Relaxed structures: W4Mo

Films of W4Mo with (010) faces were cut to different thicknesses. Each has the bulk's composition, and bare surfaces. Indices refer to the conventional cell of the ordered crystal (Fmmm). On the cubic axes of the simpler crystal in which Mo and W aren't told apart, (010) is of the type {110}. The in-plane lattice was held at the bulk's, and all atoms relaxed.

The (010) surface of W4Mo (Fmmm), 6.8 Å film, relaxed in PBE (Quantum ESPRESSO):
15
Lattice="11.3583 0 0 -0.4443 3.1458 0 0 0 17.501" pbc="T T F"
W 2.224 0.314 6.578
W 6.685 0.944 6.573
Mo -0.222 1.573 6.589
W 4.229 2.202 6.573
W 8.69 2.832 6.578
Mo 0 0 8.75
W 4.453 0.629 8.75
W 8.912 1.259 8.75
W 2.002 1.887 8.75
W 6.461 2.517 8.75
W 2.224 0.314 10.923
W 6.685 0.944 10.928
Mo -0.222 1.573 10.912
W 4.229 2.202 10.928
W 8.69 2.832 10.923
